Computed properties of TiHgSe2 (R3m)

TiHgSe2 was built from ZrHgSe2 (Cm) by replacing Zr by Ti.

We optimised the atoms and lattice with plane-wave PBEsol in our DFT code, keeping the symmetry. We then ran HLE17 (VASP) on the result. For comparison we relaxed it with the machine-learned potential PET-MAD-S 1.6 and r2SCAN (VASP).

Computing times, on virtual CPUs of a shared AMD EPYC server
Method | k-points | One run
PBEsol (our DFT code) | 11×11×11 | 55 s on 1 CPU
HLE17 (VASP) | 11×11×11 | not given
r2SCAN (VASP) | 11×11×11 | not given
HSE06 (VASP) | 6×6×6 | not given
PET-MAD-S 1.6 | n/a | under 1 s on 1 CPU
PBEsol+DMFT (w2dynamics) | 12×12×12 | not given
One run is the wall time to compute the 4-atom cell from scratch, at fixed geometry with those k-points, plus any analysis of its bands, orbitals and charges, which differs between methods. DMFT's k-points and times are for primitive cells, which can have fewer atoms, and one run covers its bands and all the iterations of its loop.

The Fermi velocity is from interpolated bands, which at times puts it 10 to 20% too low. HLE17 is the meta-GGA TPSS with its exchange raised by a quarter and its correlation halved, for band gaps. The density of states is a broadened average over interpolated bands, and can be 20% or more from the value at the Fermi level itself.

The crystal is trigonal (R3m). Its primitive cell in extended XYZ format, in Å:
4
Lattice="2.9803 -1.7208 0.0306 2.9803 1.7208 0.0306 -2.0779 0 8.8432" pbc="T T T"
Se 1.856 0 6.118
Se 3.875 0 3.004
Ti -0.115 0 4.533
Hg 5.892 0 0.085

Formation energy (eV/atom): PBEsol gives −0.824, PET-MAD-S 1.6 gives −0.962, r2SCAN gives −0.965
Volume per atom (Å³): PBEsol gives 22.73, PET-MAD-S 1.6 gives 24.76, r2SCAN gives 25.17
Density of states at E_F (states/eV per atom): PBEsol gives 0.28, HLE17 gives 0.33, r2SCAN gives 0.21
Highest phonon at Γ (cm⁻¹): PBEsol gives 309, PET-MAD-S 1.6 gives 327
Mean Fermi velocity (10⁵ m/s): PBEsol gives 3.9, HLE17 gives 3.0, r2SCAN gives 2.8

It has no band gap in PBEsol, and the states at the Fermi level are mainly Ti d and Se p. Dynamical mean-field theory (PBEsol+DMFT in w2dynamics; U = 3.7 eV and J = 0.57 eV on Ti d; a static U of 3 eV on Se p) describes the paramagnet at 600 K. Such results depend on U and J, and some true Mott insulators stay metals. The paramagnet is a Fermi liquid. It has a mass enhancement of 1.1 and no large unscreened d moment.

At 0 K, PBEsol finds almost no stiffness against one strain.